Relaxed structures: SrCu2As2

The outermost plane of Cu on both faces of a (100) film of SrCu2As2 was replaced by Ni, Pd or Ag. The film has 25 atoms in its cell. They relaxed, at the in-plane lattice that an earlier step gave it.

A (100) film of SrCu2As2, about 11 Å thick (on the ordered crystal's own axes), relaxed in PBEsol:
25
Lattice="4.2602 0 0 0 9.9644 0 0 0 21.4947" pbc="T T F"
As 0 1.186 6.425
As 2.13 4.926 6.394
Cu 0 3.614 6.496
Sr 0 7.55 6.537
Cu 2.13 0.168 6.841
As 0 4.998 8.477
Cu 0 0.051 8.65
Sr 2.13 2.54 8.641
Cu 2.13 6.179 8.562
As 2.13 8.605 8.662
Cu 2.13 0.014 10.747
As 0 1.348 10.747
Cu 0 3.782 10.747
As 2.13 5.003 10.747
Sr 0 7.462 10.747
Cu 0 0.051 12.845
As 2.13 8.605 12.832
Sr 2.13 2.54 12.854
Cu 2.13 6.179 12.933
As 0 4.998 13.018
Cu 2.13 0.168 14.654
Cu 0 3.614 14.999
Sr 0 7.55 14.957
As 0 1.186 15.069
As 2.13 4.926 15.101

A (100) film of SrCu2As2, about 11 Å thick (on the ordered crystal's own axes), with Ni for the outermost Cu, relaxed in PBEsol:
25
Lattice="4.2602 0 0 0 9.9644 0 0 0 21.7079" pbc="T T F"
As 2.13 4.832 6.408
As 0 1.386 6.601
Sr 0 7.389 6.627
Ni 0 3.782 6.686
Cu 2.13 0.23 6.949
Cu 2.13 6.139 8.623
Cu 0 0.037 8.693
As 0 4.957 8.658
As 2.13 8.589 8.712
Sr 2.13 2.542 8.778
As 0 1.285 10.854
Cu 0 3.743 10.854
As 2.13 5.012 10.854
Sr 0 7.462 10.854
Cu 2.13 9.94 10.854
Sr 2.13 2.542 12.93
Cu 0 0.037 13.015
As 2.13 8.589 12.996
As 0 4.957 13.05
Cu 2.13 6.139 13.085
Cu 2.13 0.23 14.759
Ni 0 3.782 15.022
As 0 1.386 15.107
Sr 0 7.389 15.081
As 2.13 4.832 15.3

A (100) film of SrCu2As2, about 11 Å thick (on the ordered crystal's own axes), with Pd for the outermost Cu, relaxed in PBEsol:
25
Lattice="4.2602 0 0 0 9.9644 0 0 0 21.7079" pbc="T T F"
As 2.13 5.013 6.392
As 0 1.164 6.538
Pd 0 3.735 6.511
Sr 0 7.512 6.621
Cu 2.13 0.131 6.934
As 0 4.983 8.635
Cu 2.13 6.151 8.633
Sr 2.13 2.533 8.719
Cu 0 0.031 8.755
As 2.13 8.592 8.768
As 0 1.331 10.854
Cu 0 3.758 10.854
As 2.13 5.013 10.854
Sr 0 7.453 10.854
Cu 2.13 9.959 10.854
As 2.13 8.592 12.939
Cu 0 0.031 12.953
Sr 2.13 2.533 12.989
As 0 4.983 13.073
Cu 2.13 6.151 13.075
Cu 2.13 0.131 14.774
Sr 0 7.512 15.087
As 0 1.164 15.169
Pd 0 3.735 15.197
As 2.13 5.013 15.316

A (100) film of SrCu2As2, about 11 Å thick (on the ordered crystal's own axes), with Ag for the outermost Cu, relaxed in PBEsol:
25
Lattice="4.2602 0 0 0 9.9644 0 0 0 21.7079" pbc="T T F"
Ag 0 3.545 6.346
As 0 0.986 6.456
As 2.13 5.119 6.486
Sr 0 7.611 6.636
Cu 2.13 0.095 6.962
As 0 5.032 8.576
Sr 2.13 2.551 8.697
Cu 2.13 6.192 8.703
Cu 0 0.054 8.774
As 2.13 8.604 8.82
Cu 2.13 0.042 10.854
As 0 1.377 10.854
Cu 0 3.792 10.854
As 2.13 4.989 10.854
Sr 0 7.465 10.854
Cu 0 0.054 12.934
As 2.13 8.604 12.888
Sr 2.13 2.551 13.011
Cu 2.13 6.192 13.005
As 0 5.032 13.132
Cu 2.13 0.095 14.746
Sr 0 7.611 15.072
As 2.13 5.119 15.222
As 0 0.986 15.252
Ag 0 3.545 15.362
